Relaxed structures: Ta6NbMo

One point defect at a time was put into Ta6NbMo: Nb-on-Mo antisite; Nb-on-Ta antisite (next to 8 Ta); C interstitial. The perfect cell has 32 atoms. Its lattice was held, and the atoms relaxed.

Ta6NbMo (Cmmm), relaxed in r2SCAN:
{"group": "Cmmm", "cell": {"a": 6.576, "b": 9.274, "c": 4.639}, "sites": [["Mo", "2b", 0, 0.5, 0], ["Nb", "2a", 0, 0, 0], ["Ta", "4e", 0.25, 0.25, 0], ["Ta", "4h", 0.2419, 0.5, 0.5], ["Ta", "4j", 0, 0.2461, 0.5]]}

Ta6NbMo (Cmmm), relaxed in PBEsol:
{"group": "Cmmm", "cell": {"a": 6.534, "b": 9.209, "c": 4.605}, "sites": [["Mo", "2b", 0, 0.5, 0], ["Nb", "2a", 0, 0, 0], ["Ta", "4e", 0.25, 0.25, 0], ["Ta", "4h", 0.243, 0.5, 0.5], ["Ta", "4j", 0, 0.2471, 0.5]]}

A neutral Nb-on-Mo antisite in Ta6NbMo (Cmmm), 32-atom cell, relaxed in r2SCAN:
{"group": "Fmmm", "cell": {"a": 9.278, "b": 13.153, "c": 18.548}, "sites": [["Mo", "4a", 0, 0, 0], ["Mo", "8c", 0, 0.25, 0.25], ["Nb", "4b", 0, 0, 0.5], ["Nb", "8h", 0, 0.2484, 0.5], ["Nb", "8i", 0, 0, 0.2492], ["Ta", "16j", 0.25, 0.25, 0.1232], ["Ta", "16k", 0.25, 0.1287, 0.25], ["Ta", "16m", 0, 0.1243, 0.1253], ["Ta", "16m", 0, 0.127, 0.372], ["Ta", "16n", 0.2482, 0, 0.374], ["Ta", "16o", 0.2459, 0.1227, 0]]}

A neutral Nb-on-Mo antisite in Ta6NbMo (Cmmm), 32-atom cell, relaxed in PBEsol:
{"group": "Fmmm", "cell": {"a": 9.21, "b": 13.068, "c": 18.418}, "sites": [["Mo", "4a", 0, 0, 0], ["Mo", "8c", 0, 0.25, 0.25], ["Nb", "4b", 0, 0, 0.5], ["Nb", "8h", 0, 0.2489, 0.5], ["Nb", "8i", 0, 0, 0.2492], ["Ta", "16j", 0.25, 0.25, 0.1237], ["Ta", "16k", 0.25, 0.1282, 0.25], ["Ta", "16m", 0, 0.1244, 0.1252], ["Ta", "16m", 0, 0.1267, 0.3725], ["Ta", "16n", 0.2486, 0, 0.3741], ["Ta", "16o", 0.2465, 0.123, 0]]}

A neutral Nb-on-Ta antisite (next to 8 Ta) in Ta6NbMo (Cmmm), 32-atom cell, relaxed in r2SCAN:
{"group": "Fmm2", "cell": {"a": 9.278, "b": 13.153, "c": 18.548}, "sites": [["Mo", "8b", 0.25, 0.25, 0.2501], ["Mo", "8d", 0.2491, 0, 0.0005], ["Nb", "4a", 0, 0, 0.3735], ["Nb", "8b", 0.25, 0.25, 0.4999], ["Nb", "8d", 0.2488, 0, 0.7491], ["Ta", "4a", 0, 0, 0.1273], ["Ta", "4a", 0, 0, 0.6269], ["Ta", "4a", 0, 0, 0.873], ["Ta", "8c", 0, 0.1207, 0.4995], ["Ta", "8c", 0, 0.1209, 0.0001], ["Ta", "8c", 0, 0.1287, 0.2505], ["Ta", "8c", 0, 0.1293, 0.7499], ["Ta", "8c", 0, 0.2479, 0.877], ["Ta", "8c", 0, 0.25, 0.1231], ["Ta", "16e", 0.249, 0.1245, 0.375], ["Ta", "16e", 0.2499, 0.1253, 0.125]]}

A neutral Nb-on-Ta antisite (next to 8 Ta) in Ta6NbMo (Cmmm), 32-atom cell, relaxed in PBEsol:
{"group": "Fmm2", "cell": {"a": 9.21, "b": 13.068, "c": 18.418}, "sites": [["Mo", "8b", 0.25, 0.25, 0.2501], ["Mo", "8d", 0.2491, 0, 0.0004], ["Nb", "4a", 0, 0, 0.3739], ["Nb", "8b", 0.25, 0.25, 0.4999], ["Nb", "8d", 0.2489, 0, 0.7494], ["Ta", "4a", 0, 0, 0.1268], ["Ta", "4a", 0, 0, 0.6263], ["Ta", "4a", 0, 0, 0.8735], ["Ta", "8c", 0, 0.1212, 0.4996], ["Ta", "8c", 0, 0.1215, 0.0001], ["Ta", "8c", 0, 0.1282, 0.2504], ["Ta", "8c", 0, 0.1287, 0.7499], ["Ta", "8c", 0, 0.2484, 0.8764], ["Ta", "8c", 0, 0.25, 0.1236], ["Ta", "16e", 0.2492, 0.1246, 0.375], ["Ta", "16e", 0.25, 0.1253, 0.125]]}

A neutral C interstitial in Ta6NbMo (Cmmm), 32-atom cell, relaxed in r2SCAN:
{"group": "Fmmm", "cell": {"a": 9.278, "b": 13.153, "c": 18.548}, "sites": [["C", "4a", 0, 0, 0], ["Mo", "8d", 0.25, 0, 0.25], ["Mo", "8e", 0.25, 0.25, 0], ["Nb", "8f", 0.25, 0.25, 0.25], ["Nb", "8g", 0.2389, 0, 0], ["Ta", "8h", 0, 0.1226, 0.5], ["Ta", "8h", 0, 0.1553, 0], ["Ta", "8i", 0, 0, 0.1185], ["Ta", "8i", 0, 0, 0.3763], ["Ta", "16m", 0, 0.1202, 0.2498], ["Ta", "16m", 0, 0.2452, 0.3699], ["Ta", "32p", 0.2494, 0.1251, 0.126]]}

A neutral C interstitial in Ta6NbMo (Cmmm), 32-atom cell, relaxed in PBEsol:
{"group": "Fmmm", "cell": {"a": 9.21, "b": 13.068, "c": 18.418}, "sites": [["C", "4a", 0, 0, 0], ["Mo", "8d", 0.25, 0, 0.25], ["Mo", "8e", 0.25, 0.25, 0], ["Nb", "8f", 0.25, 0.25, 0.25], ["Nb", "8g", 0.2392, 0, 0], ["Ta", "8h", 0, 0.1222, 0.5], ["Ta", "8h", 0, 0.1554, 0], ["Ta", "8i", 0, 0, 0.1192], ["Ta", "8i", 0, 0, 0.3761], ["Ta", "16m", 0, 0.1207, 0.2498], ["Ta", "16m", 0, 0.245, 0.3702], ["Ta", "32p", 0.2492, 0.1252, 0.126]]}
